Relaxed structures: Cd5SSeTe3

In Cd5SSeTe3, one Cd atom in 15 (next to 1 S, 2 Se and 1 Te) was replaced by Ga or In. All runs used one cell of 30 atoms, in which the atoms and the lattice relaxed.

Cd5SSeTe3 (P1), relaxed in r2SCAN:
30
Lattice="1.712 -4.4796 -6.0581 -1.7119 -8.9572 6.0567 -11.6749 2.2396 -0.0334" pbc="T T T"
Cd -5.455 -2.24 -4.703
Cd -1.492 -6.719 -3.816
Se -5.946 -4.479 -3.304
Cd -8.499 -4.48 -2.535
Te -1.905 -8.958 -2.161
Te -1.906 -4.479 -2.16
Cd -4.515 -8.958 -1.036
Cd -4.515 -4.479 -1.036
Cd -4.516 0 -1.036
Te -8.918 -6.719 -0.885
Te -8.918 -2.24 -0.885
Cd -11.632 -6.718 -0.158
Cd -11.632 -2.239 -0.158
S -4.836 -11.197 0.267
S -4.836 -6.718 0.268
S -4.836 -2.239 0.268
Cd -7.167 -6.718 1.354
Cd -7.167 -2.239 1.355
Te -0.466 -11.197 1.498
Te -0.467 -6.718 1.498
Te -0.467 -2.239 1.499
Cd -3.204 -11.197 2.241
Cd -3.204 -6.718 2.241
Se -7.657 -8.958 2.753
Se -7.658 -4.479 2.754
Cd -10.211 -8.958 3.522
Cd -10.211 -4.479 3.522
Te -3.617 -8.957 3.897
Te -10.63 -6.718 5.172
Cd -13.344 -6.718 5.899

Cd5SSeTe3 (P1), relaxed in PBEsol:
30
Lattice="1.6972 -4.4333 -6.0059 -1.6968 -8.8635 6.0037 -11.5548 2.2164 -0.0278" pbc="T T T"
Cd -5.397 -2.217 -4.662
Cd -1.477 -6.648 -3.782
Se -5.883 -4.433 -3.272
Cd -8.413 -4.433 -2.51
Te -1.883 -8.864 -2.141
Te -1.883 -4.432 -2.14
Cd -4.465 -8.864 -1.025
Cd -4.465 -4.432 -1.024
Cd -4.465 0.001 -1.023
Te -8.827 -6.649 -0.874
Te -8.827 -2.217 -0.874
Cd -11.512 -6.648 -0.15
Cd -11.512 -2.216 -0.15
S -4.785 -11.08 0.265
S -4.786 -6.648 0.266
S -4.786 -2.215 0.266
Cd -7.094 -6.648 1.343
Cd -7.094 -2.216 1.344
Te -0.465 -11.08 1.484
Te -0.465 -6.648 1.485
Te -0.465 -2.216 1.486
Cd -3.173 -11.08 2.222
Cd -3.174 -6.647 2.223
Se -7.58 -8.864 2.732
Se -7.58 -4.432 2.733
Cd -10.11 -8.865 3.495
Cd -10.11 -4.432 3.495
Te -3.58 -8.863 3.864
Te -10.524 -6.648 5.131
Cd -13.209 -6.647 5.855

Ga substituting for Cd (next to 1 S, 2 Se and 1 Te) in Cd5SSeTe3 (P1), 1 in 15, relaxed in r2SCAN:
30
Lattice="1.7021 -4.4998 -6.0477 -1.6959 -8.9828 6.0371 -11.6393 2.2524 -0.0445" pbc="T T T"
Cd -5.446 -2.253 -4.692
Cd -1.495 -6.737 -3.813
Se -5.93 -4.496 -3.298
Cd -8.474 -4.492 -2.525
Te -1.891 -8.975 -2.145
Te -1.915 -4.502 -2.149
Cd -4.503 0.009 -1.052
Cd -4.518 -9 -1.045
Cd -4.527 -4.479 -1.02
Te -8.826 -6.755 -0.854
Te -8.877 -2.231 -0.905
Cd -11.572 -6.73 -0.151
Cd -11.589 -2.235 -0.176
S -4.815 -11.241 0.249
S -4.941 -6.744 0.299
S -4.823 -2.232 0.258
Ga -7.137 -6.733 1.328
Cd -7.148 -2.238 1.357
Te -0.449 -11.245 1.479
Te -0.477 -6.73 1.491
Te -0.458 -2.252 1.502
Cd -3.188 -11.247 2.226
Cd -3.226 -6.726 2.247
Se -7.587 -8.914 2.66
Se -7.6 -4.554 2.677
Cd -10.144 -8.972 3.478
Cd -10.159 -4.496 3.486
Te -3.588 -8.994 3.871
Te -10.576 -6.736 5.134
Cd -13.286 -6.742 5.868

Ga substituting for Cd (next to 1 S, 2 Se and 1 Te) in Cd5SSeTe3 (P1), 1 in 15, relaxed in PBEsol:
30
Lattice="1.6888 -4.4538 -6.0002 -1.6825 -8.8884 5.9878 -11.5183 2.2291 -0.0355" pbc="T T T"
Cd -5.387 -2.23 -4.653
Cd -1.479 -6.666 -3.781
Se -5.863 -4.451 -3.268
Cd -8.383 -4.445 -2.499
Te -1.864 -8.881 -2.125
Te -1.891 -4.455 -2.129
Cd -4.463 -8.908 -1.035
Cd -4.475 -4.432 -1.008
Cd -4.45 0.011 -1.035
Te -8.785 -2.208 -0.894
Te -8.738 -6.687 -0.849
Cd -11.468 -2.21 -0.165
Cd -11.451 -6.659 -0.137
S -4.764 -11.123 0.249
S -4.882 -6.674 0.292
S -4.771 -2.208 0.258
Ga -7.067 -6.663 1.318
Cd -7.074 -2.215 1.345
Te -0.45 -11.129 1.467
Te -0.477 -6.658 1.478
Te -0.457 -2.23 1.491
Cd -3.16 -11.129 2.212
Cd -3.198 -6.652 2.229
Se -7.51 -8.822 2.647
Se -7.523 -4.506 2.661
Cd -10.045 -8.877 3.456
Cd -10.06 -4.454 3.464
Te -3.551 -8.898 3.841
Te -10.473 -6.668 5.1
Cd -13.154 -6.672 5.832

In substituting for Cd (next to 1 S, 2 Se and 1 Te) in Cd5SSeTe3 (P1), 1 in 15, relaxed in r2SCAN:
30
Lattice="1.724 -4.5158 -6.0832 -1.7218 -9.0257 6.0795 -11.689 2.2588 -0.0153" pbc="T T T"
Cd -5.449 -2.299 -4.727
Cd -1.482 -6.767 -3.816
Se -5.95 -4.508 -3.293
Cd -8.507 -4.488 -2.546
Te -1.895 -9.027 -2.176
Te -1.891 -4.507 -2.176
Cd -4.496 -9.039 -1.021
Cd -4.498 -4.482 -1.036
Cd -4.503 -0.016 -1.019
Te -8.951 -6.757 -0.904
Te -8.935 -2.266 -0.865
Cd 0.024 -9.028 -0.112
Cd -11.65 -2.251 -0.132
S -4.836 -11.296 0.26
S -4.821 -6.759 0.258
S -4.837 -2.254 0.289
In -7.174 -6.766 1.416
Cd -7.172 -2.213 1.376
Te -0.464 -11.296 1.481
Te -0.473 -6.769 1.491
Te -0.471 -2.25 1.489
Cd -3.204 -11.287 2.242
Cd -3.202 -6.765 2.264
Se -7.683 -9.105 2.792
Se -7.685 -4.436 2.806
Cd -10.253 -9.051 3.558
Cd -10.252 -4.514 3.554
Te -3.625 -9.031 3.892
Te -10.648 -6.777 5.184
Cd -13.367 -6.773 5.923

In substituting for Cd (next to 1 S, 2 Se and 1 Te) in Cd5SSeTe3 (P1), 1 in 15, relaxed in PBEsol:
30
Lattice="1.7072 -4.4672 -6.0337 -1.7059 -8.9287 6.0298 -11.5678 2.2337 -0.0126" pbc="T T T"
Cd -5.392 -2.271 -4.686
Cd -1.467 -6.693 -3.783
Se -5.883 -4.461 -3.265
Cd -8.417 -4.437 -2.529
Te -1.875 -8.929 -2.156
Te -1.869 -4.459 -2.154
Cd -4.447 -8.947 -1.009
Cd -4.448 -4.431 -1.023
Cd -4.449 -0.01 -1.001
Te -8.868 -6.69 -0.916
Te -8.841 -2.243 -0.858
Cd 0.02 -8.933 -0.109
Cd -11.528 -2.227 -0.127
S -4.785 -11.172 0.266
S -4.77 -6.687 0.255
S -4.783 -2.228 0.287
In -7.113 -6.697 1.384
Cd -7.096 -2.193 1.36
Te -0.461 -11.174 1.475
Te -0.473 -6.697 1.477
Te -0.468 -2.226 1.477
Cd -3.173 -11.164 2.231
Cd -3.175 -6.691 2.248
Se -7.601 -9 2.776
Se -7.602 -4.4 2.781
Cd -10.15 -8.95 3.534
Cd -10.147 -4.48 3.519
Te -3.586 -8.931 3.865
Te -10.541 -6.705 5.15
Cd -13.233 -6.699 5.882
